Trigonal InGa5Al2S8 from first principles

InGa5Al2S8 was built from InGa5Al2Se8 (P3m1; itself made from GaSe by substitution) by replacing Se by S.

How was it computed?
PBE+D3(BJ): plane-wave DFT (VASP), gave the structure
PBE0@PBE: hybrid DFT (GPAW), at the PBE+D3(BJ) geometry
PET-OMAD-S+D3(BJ): machine-learned potential, relaxed for itself

Computing times, on virtual CPUs of a shared server
Method | k-points | One run
PBE+D3(BJ) (VASP) | 8×8×1 | not given
r2SCAN+D3(BJ) (VASP) | 8×8×1 | not given
PBE0@PBE (GPAW) | 4×4×1 | 89 s on 4 CPUs
PET-OMAD-S+D3(BJ) | n/a | under 1 s on 1 CPU
One run is the wall time to compute the 16-atom cell from scratch, at fixed geometry with those k-points, plus any analysis of its bands, orbitals and charges, which differs between methods.

The formation energy's elemental references include the S8 molecule.

What does the calculation predict?
Property | Method and value
Band gap (eV) | PBE+D3(BJ) gives 1.26, PBE0@PBE gives 2.60
Formation energy (eV/atom) | PBE+D3(BJ) gives −0.746, PET-OMAD-S+D3(BJ) gives −0.753
Volume per atom (Å³) | PBE+D3(BJ) gives 21.94, PET-OMAD-S+D3(BJ) gives 20.75
Bulk modulus (GPa) | PET-OMAD-S+D3(BJ) gives 42

In PBE+D3(BJ) the gap is indirect; the valence edge is mainly S p.

What is known of its stability?
At 0 K, PET-OMAD-S+D3(BJ) finds no imaginary vibration in a supercell of 64 atoms.

Where are the atoms?
The crystal is trigonal (P3m1). Its primitive cell in POSCAR format:
InGa5Al2S8
1.0
-1.8044 3.1254 0
-1.8044 -3.1254 0
0 0 31.1236
Al Ga S In
2 5 8 1
Direct
0.3333 0.6667 0.5383
0.6667 0.3333 0.2907
0.6667 0.3333 0.2106
0.3333 0.6667 0.0432
0 0 0.7965
0.3333 0.6667 0.9645
0.3333 0.6667 0.4582
0.3333 0.6667 0.669
0 0 0.9296
0 0 0.0776
0.3333 0.6667 0.3236
0.3333 0.6667 0.1755
0.6667 0.3333 0.5712
0.3333 0.6667 0.8311
0.6667 0.3333 0.423
0 0 0.7123